Relaxed structures: W6Re

In W6Re, one Re atom in 4 was replaced by Cr, Mn or Mo. All runs used one cell of 28 atoms, in which the atoms and the lattice relaxed.

W6Re (P-1), relaxed in PBEsol:
{"group": "P-1", "cell": {"a": 2.729, "b": 4.441, "c": 9.288, "alpha": 76.19, "beta": 84.38, "gamma": 89.91}, "sites": [["Re", "1a", 0, 0, 0], ["W", "2i", 0.1405, 0.7138, 0.5722], ["W", "2i", 0.2895, 0.4291, 0.1416], ["W", "2i", 0.4249, 0.1421, 0.7156]]}

Cr substituting for Re in W6Re (P-1), 1 in 4, relaxed in PBEsol:
{"group": "P-1", "cell": {"a": 7.017, "b": 7.026, "c": 9.402, "alpha": 89.94, "beta": 72.63, "gamma": 78.33}, "sites": [["Cr", "1a", 0, 0, 0], ["Re", "1e", 0.5, 0.5, 0], ["Re", "2i", 0.2475, 0.2472, 0.9997], ["W", "2i", 0.0352, 0.8946, 0.7183], ["W", "2i", 0.0712, 0.7854, 0.4282], ["W", "2i", 0.1065, 0.6807, 0.1405], ["W", "2i", 0.1422, 0.5726, 0.859], ["W", "2i", 0.1784, 0.4647, 0.5722], ["W", "2i", 0.215, 0.3564, 0.2829], ["W", "2i", 0.2849, 0.1433, 0.7162], ["W", "2i", 0.3215, 0.0352, 0.4275], ["W", "2i", 0.3568, 0.9282, 0.1411], ["W", "2i", 0.3895, 0.8234, 0.8596], ["W", "2i", 0.4282, 0.7149, 0.5729], ["W", "2i", 0.4643, 0.6065, 0.2842]]}

Mn substituting for Re in W6Re (P-1), 1 in 4, spin-polarized, relaxed in PBEsol:
{"group": "P-1", "cell": {"a": 7.021, "b": 7.027, "c": 9.407, "alpha": 90.0, "beta": 107.39, "gamma": 101.62}, "sites": [["Mn", "1a", 0, 0, 0], ["Re", "1e", 0.5, 0.5, 0], ["Re", "2i", 0.2491, 0.7516, 0.0007], ["W", "2i", 0.0354, 0.1063, 0.2835], ["W", "2i", 0.0714, 0.2148, 0.5721], ["W", "2i", 0.1072, 0.3211, 0.8585], ["W", "2i", 0.1415, 0.4253, 0.1406], ["W", "2i", 0.1789, 0.5359, 0.4282], ["W", "2i", 0.2148, 0.6436, 0.7165], ["W", "2i", 0.2841, 0.8571, 0.2822], ["W", "2i", 0.322, 0.9651, 0.5724], ["W", "2i", 0.3549, 0.0713, 0.8593], ["W", "2i", 0.3919, 0.1781, 0.1415], ["W", "2i", 0.4287, 0.2851, 0.4277], ["W", "2i", 0.4644, 0.3934, 0.7155]]}

Mo substituting for Re in W6Re (P-1), 1 in 4, relaxed in PBEsol:
{"group": "P-1", "cell": {"a": 7.037, "b": 7.046, "c": 9.425, "alpha": 89.95, "beta": 72.64, "gamma": 78.31}, "sites": [["Mo", "1a", 0, 0, 0], ["Re", "1e", 0.5, 0.5, 0], ["Re", "2i", 0.2495, 0.2492, 0.9997], ["W", "2i", 0.0357, 0.8937, 0.7156], ["W", "2i", 0.0713, 0.785, 0.4285], ["W", "2i", 0.1073, 0.6778, 0.1416], ["W", "2i", 0.1435, 0.5711, 0.8581], ["W", "2i", 0.1788, 0.4645, 0.572], ["W", "2i", 0.2146, 0.3566, 0.2838], ["W", "2i", 0.286, 0.1435, 0.7145], ["W", "2i", 0.3216, 0.035, 0.4277], ["W", "2i", 0.3577, 0.9274, 0.142], ["W", "2i", 0.3931, 0.822, 0.8584], ["W", "2i", 0.4285, 0.7144, 0.5725], ["W", "2i", 0.4642, 0.6065, 0.2844]]}
